Relaxed structures: BN

In a sheet of BN, a fraction x of the B atoms was replaced by Al. Every composition used one cell of 8 atoms with 4 of these sites, and the atoms and the in-plane lattice relaxed.

A sheet of AlN, relaxed in PBEsol (GPAW):
8
Lattice="6.2461 0 0 -3.1231 5.4093 0 0 0 13" pbc="T T F"
Al 0 0 6.5
Al 3.123 0 6.5
N 1.562 0.902 6.5
N 4.685 0.902 6.5
Al -1.562 2.705 6.5
Al 1.562 2.705 6.5
N 0 3.606 6.5
N 3.123 3.606 6.5
